Relaxed structures: LuScO3

Films of LuScO3 with (100) faces were cut to different thicknesses. Each has the bulk's composition, and bare surfaces. Indices refer to the conventional cell of the ordered crystal (Pnma). The in-plane lattice was held at the bulk's, and all atoms relaxed.

The (100) surface of LuScO3 (Pnma), 5.6 Å film, relaxed in HSE06:
20
Lattice="7.9125 0 0 0 5.3466 0 0 0 17.9815" pbc="T T F"
O 4.084 4.51 6.738
O 7.784 4.51 6.738
O 5.934 1.967 7.349
Lu 1.978 5.144 7.354
Sc 4.061 2.757 7.693
Sc 7.807 2.757 7.693
Lu 5.934 5.226 7.774
O 1.978 3.183 7.975
O 0.607 1.012 8.629
O 3.349 1.012 8.629
O 4.564 3.686 9.352
O 7.305 3.686 9.352
O 5.934 0.51 10.006
Lu 1.978 2.552 10.208
Sc 0.105 0.084 10.289
Sc 3.851 0.084 10.289
Lu 5.934 2.471 10.627
O 1.978 4.64 10.633
O 0.128 1.837 11.244
O 3.828 1.837 11.244

The (100) surface of LuScO3 (Pnma), 5.6 Å film, relaxed in PBEsol:
20
Lattice="7.8589 0 0 0 5.3139 0 0 0 17.9815" pbc="T T F"
O 4.053 4.501 6.748
O 7.735 4.501 6.748
O 5.894 1.939 7.344
Lu 1.965 5.113 7.364
Sc 4.036 2.736 7.682
Sc 7.752 2.736 7.682
Lu 5.894 5.182 7.801
O 1.965 3.16 7.975
O 0.616 1.008 8.65
O 3.314 1.008 8.65
O 4.545 3.665 9.332
O 7.243 3.665 9.332
O 5.894 0.503 10.007
Lu 1.965 2.525 10.181
Sc 0.107 0.079 10.3
Sc 3.823 0.079 10.3
Lu 5.894 2.456 10.617
O 1.965 4.596 10.637
O 0.124 1.844 11.233
O 3.806 1.844 11.233

The (100) surface of LuScO3 (Pnma), 5.6 Å film, relaxed in r2SCAN:
20
Lattice="7.8964 0 0 0 5.3379 0 0 0 17.9815" pbc="T T F"
O 4.076 4.518 6.738
O 7.769 4.518 6.738
O 5.922 1.948 7.342
Lu 1.974 5.139 7.359
Sc 4.054 2.748 7.677
Sc 7.791 2.748 7.677
Lu 5.922 5.207 7.79
O 1.974 3.181 7.974
O 0.615 1.01 8.646
O 3.333 1.01 8.646
O 4.563 3.679 9.336
O 7.281 3.679 9.336
O 5.922 0.512 10.008
Lu 1.974 2.538 10.192
Sc 0.105 0.079 10.304
Sc 3.843 0.079 10.304
Lu 5.922 2.47 10.623
O 1.974 4.617 10.639
O 0.128 1.85 11.243
O 3.82 1.85 11.243

The (100) surface of LuScO3 (Pnma), 5.6 Å film, relaxed in r2SCAN+rVV10:
20
Lattice="7.8569 0 0 0 5.3241 0 0 0 17.9815" pbc="T T F"
O 4.055 4.514 6.738
O 7.73 4.514 6.738
O 5.893 1.94 7.343
Lu 1.964 5.13 7.364
Sc 4.032 2.737 7.667
Sc 7.754 2.737 7.667
Lu 5.893 5.189 7.804
O 1.964 3.166 7.962
O 0.608 1.009 8.655
O 3.321 1.009 8.655
O 4.536 3.671 9.326
O 7.249 3.671 9.326
O 5.893 0.503 10.019
Lu 1.964 2.527 10.178
Sc 0.103 0.075 10.315
Sc 3.825 0.075 10.315
Lu 5.893 2.468 10.617
O 1.964 4.602 10.638
O 0.127 1.852 11.244
O 3.802 1.852 11.244

The (100) surface of LuScO3 (Pnma), 11.3 Å film, relaxed in HSE06:
40
Lattice="7.9125 0 0 0 5.3466 0 0 0 23.6069" pbc="T T F"
O 4.103 4.596 6.791
O 7.766 4.596 6.791
O 5.934 2.025 7.185
Lu 1.978 5.205 7.442
Sc 4.083 2.782 7.638
Sc 7.786 2.782 7.638
Lu 5.934 5.345 7.749
O 1.978 3.158 7.809
O 0.591 1.067 8.702
O 3.366 1.067 8.702
O 4.517 3.607 9.37
O 7.351 3.607 9.37
O 5.934 0.709 9.973
Lu 1.978 2.45 10.009
Sc 3.992 5.326 10.368
Sc 7.877 5.326 10.368
O 1.978 4.576 10.64
Lu 5.934 2.753 10.821
O 0.578 1.589 11.509
O 3.378 1.589 11.509
O 4.535 4.263 12.098
O 7.334 4.263 12.098
Lu 1.978 0.08 12.786
O 5.934 1.903 12.967
Sc 0.036 2.653 13.239
Sc 3.92 2.653 13.239
O 1.978 3.382 13.634
Lu 5.934 5.123 13.598
O 0.561 0.934 14.237
O 3.395 0.934 14.237
O 4.547 3.741 14.905
O 7.322 3.741 14.905
O 5.934 0.485 15.797
Lu 1.978 2.672 15.858
Sc 0.126 0.109 15.969
Sc 3.83 0.109 15.969
Lu 5.934 2.532 16.165
O 1.978 4.698 16.422
O 0.146 1.923 16.816
O 3.81 1.923 16.816

The (100) surface of LuScO3 (Pnma), 11.3 Å film, relaxed in PBEsol:
40
Lattice="7.8589 0 0 0 5.3139 0 0 0 23.6069" pbc="T T F"
O 4.074 4.58 6.81
O 7.715 4.58 6.81
O 5.894 1.998 7.187
Lu 1.965 5.173 7.45
Sc 4.057 2.761 7.645
Sc 7.731 2.761 7.645
O 1.965 3.141 7.827
Lu 5.894 5.307 7.783
O 0.592 1.059 8.715
O 3.337 1.059 8.715
O 4.496 3.58 9.377
O 7.292 3.58 9.377
O 5.894 0.715 9.976
Lu 1.965 2.436 10.01
Sc 3.963 5.295 10.37
Sc 7.825 5.295 10.37
O 1.965 4.541 10.646
Lu 5.894 2.736 10.834
O 0.578 1.585 11.508
O 3.351 1.585 11.508
O 4.507 4.242 12.098
O 7.281 4.242 12.098
Lu 1.965 0.079 12.773
O 5.894 1.884 12.961
Sc 0.034 2.638 13.236
Sc 3.896 2.638 13.236
O 1.965 3.372 13.631
Lu 5.894 5.093 13.597
O 0.567 0.923 14.23
O 3.362 0.923 14.23
O 4.522 3.716 14.892
O 7.266 3.716 14.892
O 5.894 0.484 15.78
Lu 1.965 2.65 15.824
Sc 0.128 0.104 15.962
Sc 3.802 0.104 15.962
Lu 5.894 2.516 16.156
O 1.965 4.655 16.42
O 0.144 1.923 16.797
O 3.785 1.923 16.797

The (100) surface of LuScO3 (Pnma), 11.3 Å film, relaxed in r2SCAN:
40
Lattice="7.8964 0 0 0 5.3379 0 0 0 23.6069" pbc="T T F"
O 4.097 4.598 6.788
O 7.747 4.598 6.788
O 5.922 2.008 7.177
Lu 1.974 5.199 7.432
Sc 4.075 2.773 7.63
Sc 7.769 2.773 7.63
O 1.974 3.164 7.817
Lu 5.922 5.331 7.76
O 0.596 1.061 8.701
O 3.352 1.061 8.701
O 4.515 3.595 9.368
O 7.33 3.595 9.368
O 5.922 0.717 9.969
Lu 1.974 2.448 10.005
Sc 3.982 5.318 10.367
Sc 7.862 5.318 10.367
O 1.974 4.56 10.647
Lu 5.922 2.747 10.826
O 0.58 1.594 11.505
O 3.368 1.594 11.505
O 4.528 4.263 12.102
O 7.316 4.263 12.102
Lu 1.974 0.078 12.781
O 5.922 1.891 12.96
Sc 0.034 2.649 13.24
Sc 3.914 2.649 13.24
O 1.974 3.386 13.638
Lu 5.922 5.116 13.602
O 0.566 0.926 14.239
O 3.382 0.926 14.239
O 4.544 3.73 14.906
O 7.301 3.73 14.906
O 5.922 0.495 15.79
Lu 1.974 2.662 15.847
Sc 0.127 0.104 15.977
Sc 3.821 0.104 15.977
Lu 5.922 2.53 16.175
O 1.974 4.677 16.43
O 0.149 1.929 16.818
O 3.799 1.929 16.818

The (100) surface of LuScO3 (Pnma), 11.3 Å film, relaxed in r2SCAN+rVV10:
40
Lattice="7.8569 0 0 0 5.3241 0 0 0 23.6069" pbc="T T F"
O 4.076 4.588 6.791
O 7.71 4.588 6.791
O 5.893 1.997 7.179
Lu 1.964 5.186 7.433
Sc 4.054 2.761 7.628
Sc 7.731 2.761 7.628
O 1.964 3.15 7.818
Lu 5.893 5.311 7.776
O 0.589 1.057 8.704
O 3.34 1.057 8.704
O 4.491 3.586 9.368
O 7.295 3.586 9.368
O 5.893 0.718 9.975
Lu 1.964 2.446 10.003
Sc 3.962 5.305 10.369
Sc 7.824 5.305 10.369
O 1.964 4.551 10.647
Lu 5.893 2.74 10.829
O 0.573 1.597 11.503
O 3.355 1.597 11.503
O 4.502 4.259 12.104
O 7.284 4.259 12.104
Lu 1.964 0.078 12.778
O 5.893 1.889 12.96
Sc 0.033 2.643 13.238
Sc 3.895 2.643 13.238
O 1.964 3.38 13.632
Lu 5.893 5.108 13.603
O 0.562 0.924 14.239
O 3.366 0.924 14.239
O 4.517 3.719 14.903
O 7.268 3.719 14.903
O 5.893 0.488 15.789
Lu 1.964 2.649 15.83
Sc 0.126 0.099 15.979
Sc 3.803 0.099 15.979
Lu 5.893 2.524 16.174
O 1.964 4.659 16.428
O 0.147 1.925 16.816
O 3.781 1.925 16.816
